Relaxed structures: Ca2FeSbO6

One point defect at a time was put into Ca2FeSbO6: Fe-on-Ca antisite; Sb-on-Fe antisite. The perfect cell has 40 atoms. Its lattice was held, and the atoms relaxed.

Ca2FeSbO6 (P21/c), spin-polarized, not the ground state, relaxed in r2SCAN:
{"group": "P2_1/c", "cell": {"a": 5.424, "b": 5.559, "c": 9.431, "beta": 124.9}, "sites": [["Ca", "4e", 0.2372, 0.0499, 0.7495], ["Fe", "2a", 0, 0, 0], ["O", "4e", 0.1592, 0.2028, 0.4534], ["O", "4e", 0.2522, 0.708, 0.4521], ["O", "4e", 0.3425, 0.0278, 0.2521], ["Sb", "2d", 0.5, 0, 0.5]]}

A neutral Fe-on-Ca antisite in Ca2FeSbO6 (P21/c), 40-atom cell, spin-polarized, not the ground state, relaxed in r2SCAN:
40
Lattice="5.4242 5.5585 0.0016 -5.4242 5.5585 -0.0016 -5.3986 0 7.7327" pbc="T T T"
Sb -2.68 2.805 0.033
Fe -0.027 5.474 0.001
Fe -5.39 5.574 0.006
O -1.739 4.526 0.243
O 3.78 4.423 0.378
O -1.121 7.224 0.4
O -0.992 1.82 0.49
O -3.207 2.656 1.932
O -4.9 5.412 1.938
Ca 2.713 5.834 1.932
Ca -2.615 5.851 1.942
O -3.334 8.191 1.891
Ca -0.059 8.656 1.926
Fe 0.085 2.877 1.995
O 0.422 5.081 1.958
O -0.951 1.739 3.389
O -1.058 7.165 3.441
O -1.602 10.03 3.495
O -1.684 4.497 3.613
Fe -2.694 2.821 3.841
Sb -5.404 5.584 3.845
Sb -0.009 5.509 3.867
Fe -2.727 8.33 3.894
O -3.802 1.084 4.129
O -4.359 3.93 4.214
O -3.789 6.676 4.238
O -4.33 9.48 4.315
Ca -5.324 2.493 5.771
O -2.194 2.899 5.803
Ca -8.184 5.272 5.788
Ca -2.757 5.281 5.803
O -0.468 5.746 5.802
O -5.9 5.76 5.753
O -2.188 8.448 5.83
Ca -5.329 8.047 5.858
O -4.263 3.936 7.277
O -9.201 6.725 7.317
O -4.3 9.45 7.396
O -3.718 6.697 7.46
Sb -2.697 2.783 7.717

A neutral Fe-on-Ca antisite in Ca2FeSbO6 (P21/c), 40-atom cell, spin-polarized, not the ground state, relaxed in PBEsol:
40
Lattice="5.4127 5.5603 0.0033 -5.4127 5.5603 -0.0033 -5.3848 0 7.7214" pbc="T T T"
Sb -2.671 2.81 0.041
Fe -5.363 5.557 0.001
O -1.756 4.559 0.248
O 3.768 4.439 0.399
O -1.107 7.229 0.421
O -0.943 1.871 0.52
O -3.224 2.628 1.941
O -4.86 5.4 1.921
Ca 2.685 5.832 1.928
Ca -2.598 5.878 1.944
O -3.38 8.173 1.89
Ca -0.068 8.672 1.926
Fe 0.083 2.887 1.983
O 0.421 5.013 1.951
O -0.908 1.784 3.361
O -1.055 7.176 3.419
O -1.612 10.042 3.471
O -1.704 4.5 3.594
Fe -2.704 2.833 3.835
Sb -5.388 5.591 3.831
Sb -0.012 5.503 3.868
Fe -2.712 8.329 3.916
O -3.778 1.076 4.126
O -4.357 3.918 4.221
O -3.758 6.677 4.253
O -4.31 9.473 4.337
O -5.908 5.783 5.745
Ca -5.298 2.473 5.764
O -2.166 2.912 5.78
Ca -8.167 5.263 5.774
Ca -2.754 5.269 5.799
O -0.49 5.756 5.808
Ca -5.31 8.038 5.848
O -2.15 8.467 5.821
O -4.265 3.942 7.243
O -9.184 6.719 7.274
O -3.691 6.683 7.446
O -4.304 9.445 7.372
Sb -2.688 2.783 7.7
Fe -5.422 5.47 7.702

A neutral Sb-on-Fe antisite in Ca2FeSbO6 (P21/c), 40-atom cell, spin-polarized, not the ground state, relaxed in r2SCAN:
{"group": "P-1", "cell": {"a": 7.767, "b": 7.767, "c": 9.431, "alpha": 113.55, "beta": 113.55, "gamma": 91.4}, "sites": [["Ca", "2i", 0.1338, 0.5761, 0.7416], ["Ca", "2i", 0.1403, 0.1082, 0.7379], ["Ca", "2i", 0.3377, 0.4019, 0.2552], ["Ca", "2i", 0.3512, 0.9038, 0.2597], ["Fe", "1c", 0, 0.5, 0], ["Fe", "2i", 0.2522, 0.2516, 0.4995], ["O", "2i", 0.0132, 0.2221, 0.5381], ["O", "2i", 0.0226, 0.7337, 0.9455], ["O", "2i", 0.0916, 0.0549, 0.2422], ["O", "2i", 0.18, 0.6582, 0.2548], ["O", "2i", 0.1817, 0.4865, 0.4611], ["O", "2i", 0.232, 0.4273, 0.9489], ["O", "2i", 0.2854, 0.0807, 0.0549], ["O", "2i", 0.3064, 0.8443, 0.758], ["O", "2i", 0.3224, 0.0205, 0.5521], ["O", "2i", 0.4151, 0.4432, 0.7583], ["O", "2i", 0.4756, 0.7821, 0.0555], ["O", "2i", 0.481, 0.2697, 0.4462], ["Sb", "1a", 0, 0, 0], ["Sb", "1d", 0.5, 0, 0], ["Sb", "1e", 0.5, 0.5, 0], ["Sb", "2i", 0.2524, 0.7525, 0.5043]]}

A neutral Sb-on-Fe antisite in Ca2FeSbO6 (P21/c), 40-atom cell, spin-polarized, not the ground state, relaxed in PBEsol:
{"group": "P-1", "cell": {"a": 7.76, "b": 7.76, "c": 9.414, "alpha": 113.49, "beta": 113.49, "gamma": 91.54}, "sites": [["Ca", "2i", 0.1333, 0.5743, 0.7416], ["Ca", "2i", 0.1417, 0.107, 0.7381], ["Ca", "2i", 0.3374, 0.4033, 0.2558], ["Ca", "2i", 0.351, 0.9067, 0.2613], ["Fe", "1c", 0, 0.5, 0], ["Fe", "2i", 0.2522, 0.2522, 0.5], ["O", "2i", 0.0167, 0.2216, 0.5409], ["O", "2i", 0.0211, 0.7294, 0.9449], ["O", "2i", 0.0932, 0.0566, 0.2462], ["O", "2i", 0.1791, 0.4819, 0.4589], ["O", "2i", 0.1831, 0.6578, 0.2528], ["O", "2i", 0.2277, 0.4259, 0.9476], ["O", "2i", 0.2867, 0.0839, 0.0582], ["O", "2i", 0.301, 0.843, 0.7578], ["O", "2i", 0.3245, 0.0239, 0.5524], ["O", "2i", 0.4124, 0.444, 0.755], ["O", "2i", 0.4765, 0.7834, 0.0597], ["O", "2i", 0.4781, 0.2714, 0.4453], ["Sb", "1a", 0, 0, 0], ["Sb", "1d", 0.5, 0, 0], ["Sb", "1e", 0.5, 0.5, 0], ["Sb", "2i", 0.2524, 0.7522, 0.5038]]}
